Crystal record: Li4Nb4S7O (Cm)

This crystal was modelled from LiNbO2 (P63/mmc) by replacing 87.5% of the O by S in an ordered pattern.

r2SCAN: meta-GGA DFT (VASP), gave the structure
PBEsol: plane-wave DFT (VASP), relaxed for itself
MACE-MPA-0+D3(BJ): machine-learned potential, relaxed for itself

Computing times, on virtual CPUs of a shared Intel Xeon server
Method | k-points | One run
r2SCAN (VASP) | 9×9×9 | 13 min on 16 CPUs
PBEsol (VASP) | 9×9×9 | 5.4 min on 16 CPUs
MACE-MPA-0+D3(BJ) | n/a | under 1 s on 1 CPU
One run is the wall time to compute the 16-atom cell from scratch, at fixed geometry with those k-points, plus any analysis of its bands, orbitals and charges, which differs between methods.

The formation energy's elemental references include the S8 molecule.

The crystal is monoclinic (Cm). Its primitive cell in POSCAR format:
Li4Nb4S7O
1.0
-3.2986 0 0
0 5.7412 0.0303
1.6493 -2.9439 -12.7987
Li S O Nb
4 7 1 4
Direct
0.9996 0.9988 0.9993
0.4988 0.4918 0.9975
0.7449 0.765 0.4898
0.2703 0.3231 0.5405
0.6874 0.0313 0.3748
0.1875 0.519 0.375
0.3083 0.9604 0.6166
0.431 0.0858 0.862
0.9338 0.5968 0.8675
0.5628 0.8931 0.1257
0.0626 0.3958 0.1252
0.822 0.4673 0.644
0.8703 0.2048 0.7407
0.3703 0.6809 0.7406
0.1258 0.7945 0.2516
0.6247 0.2916 0.2493

Method | Band gap (eV) | Formation energy (eV/atom) | Volume per atom (Å³) | Harmonic-mean electron mass (m_e)
r2SCAN | 0.98 | −1.578 | 15.13 | n/a
PBEsol | 0.80 | −1.475 | 14.72 | 0.820
MACE-MPA-0+D3(BJ) | n/a | −1.488 | 14.60 | n/a

In r2SCAN the gap is indirect; the valence edge is mainly Nb d; the conduction edge is mainly Nb d.

At 0 K, MACE-MPA-0+D3(BJ) finds it unstable, with imaginary vibration at the zone centre (down to 108i cm⁻¹). Its r2SCAN energy of mixing from LiNbO2 and LiNbS2 in the P63/mmc structure is +61 meV/atom.